Pb5ZnS5Te (Cm)

The starting structure is that of PbS (Fm-3m), with 1/6 of the S replaced by Te and 1/6 of the Pb replaced by Zn in one ordered arrangement.

Our DFT code relaxed the cell in r2SCAN, with our DFT code's soft PAW datasets, plane waves to 500 eV, Gaussian smearing of 0.02 eV. A copy was also relaxed with the hybrid HSE06 (our DFT code).

Computing times, on virtual CPUs of a shared Intel Xeon server
Method | k-points | One run
r2SCAN (our DFT code) | 6×4×6 | 3 min on 6 CPUs
MS1 (VASP) | 6×4×6 | not given
r2SCAN0 (our DFT code) | 4×3×4 | 5 min on 8 CPUs
HSE06 (our DFT code) | 4×3×4 | 2.5 min on 8 CPUs
One run is the wall time to compute the 12-atom cell from scratch, at fixed geometry with those k-points, plus any analysis of its bands, orbitals and charges, which differs between methods. Semilocal runs correct the energies, forces and stresses of r2SCAN0 (our DFT code) and HSE06 (our DFT code) for a coarse k-mesh, and a single run's time leaves them out.

Spin-orbit coupling is left out of the properties listed below, though the crystal holds Pb and Te. The formation energy's elemental references include the S8 molecule. The HSE06 k-mesh is coarse, which can put its gap about 0.1 eV off.

{"space_group": "Cm (No. 8)", "abc_angstrom": [24.237, 4.222, 6.806], "angles": [90, 105.69, 90], "sites": [["S", "2a", 0.1161, 0, 0.466], ["S", "2a", 0.7515, 0, 0.7727], ["S", "2a", 0.3851, 0, 0.9497], ["S", "2a", 0.2788, 0, 0.354], ["S", "2a", 0.9436, 0, 0.5117], ["Zn", "2a", 0.2985, 0, 0.7049], ["Te", "2a", 0.5704, 0, 0.9157], ["Pb", "2a", 0.9598, 0, 0.9176], ["Pb", "2a", 0.6838, 0, 0.3756], ["Pb", "2a", 0.5159, 0, 0.4567], ["Pb", "2a", 0.1604, 0, 0.8686], ["Pb", "2a", 0.836, 0, 0.2068]]}

Property | Method and value
Band gap (eV) | r2SCAN gives 1.20, HSE06 gives 1.51
Formation energy (eV/atom) | r2SCAN gives −0.644, HSE06 gives −0.555
Volume per atom (Å³) | r2SCAN gives 27.94, HSE06 gives 28.10
Harmonic-mean electron mass (m_e) | r2SCAN gives 0.438, HSE06 gives 0.441

In r2SCAN the gap is indirect; the valence edge is mainly S p and Te p; the conduction edge is mainly Pb p. r2SCAN0 typically makes a semiconductor's gap 0.7 eV too wide. The hybrid r2SCAN0 in our DFT code disagrees on the band gap, giving 2.34 eV. PBEsol in our DFT code disagrees on the band gap, giving 0.79 eV.

At 0 K, r2SCAN finds no imaginary vibration at the zone centre, though PBEsol in our DFT code finds almost no stiffness against one strain.